Relaxed structures: Hf2TaC3

In Hf2TaC3, every Hf atom was replaced by Ti or Nb. Each began in the structure of Hf2TaC3, and the atoms and the lattice relaxed within its symmetry.

Hf2TaC3 (P-3m1), relaxed in optB86b-vdW (VASP):
{"group": "P-3m1", "cell": {"a": 3.23, "c": 7.926}, "sites": [["C", "1b", 0, 0, 0.5], ["C", "2d", "1/3", "2/3", 0.8409], ["Hf", "2d", "1/3", "2/3", 0.3313], ["Ta", "1a", 0, 0, 0]]}

Ti2TaC3 (P-3m1), relaxed in optB86b-vdW (VASP):
{"group": "P-3m1", "cell": {"a": 3.098, "c": 7.55}, "sites": [["C", "1b", 0, 0, 0.5], ["C", "2d", "1/3", "2/3", 0.8292], ["Ta", "1a", 0, 0, 0], ["Ti", "2d", "1/3", "2/3", 0.3379]]}

Nb2TaC3 (P-3m1), relaxed in optB86b-vdW (VASP):
{"group": "P-3m1", "cell": {"a": 3.16, "c": 7.746}, "sites": [["C", "1b", 0, 0, 0.5], ["C", "2d", "1/3", "2/3", 0.8353], ["Nb", "2d", "1/3", "2/3", 0.3345], ["Ta", "1a", 0, 0, 0]]}

Nb2TaC3 (P-3m1), held on the lattice of Hf2TaC3, relaxed in PBEsol (our DFT code):
{"group": "P-3m1", "cell": {"a": 3.213, "c": 7.884}, "sites": [["C", "1b", 0, 0, 0.5], ["C", "2d", "1/3", "2/3", 0.8362], ["Nb", "2d", "1/3", "2/3", 0.3347], ["Ta", "1a", 0, 0, 0]]}

Nb2TaC3 (P-3m1), held on the lattice of Hf2TaC3, relaxed in optB86b-vdW (VASP):
{"group": "P-3m1", "cell": {"a": 3.23, "c": 7.926}, "sites": [["C", "1b", 0, 0, 0.5], ["C", "2d", "1/3", "2/3", 0.836], ["Nb", "2d", "1/3", "2/3", 0.3348], ["Ta", "1a", 0, 0, 0]]}

Nb2TaC3 (P-3m1), held on the lattice of Hf2TaC3, relaxed in r2SCAN (our DFT code):
{"group": "P-3m1", "cell": {"a": 3.233, "c": 7.937}, "sites": [["C", "1b", 0, 0, 0.5], ["C", "2d", "1/3", "2/3", 0.837], ["Nb", "2d", "1/3", "2/3", 0.3349], ["Ta", "1a", 0, 0, 0]]}
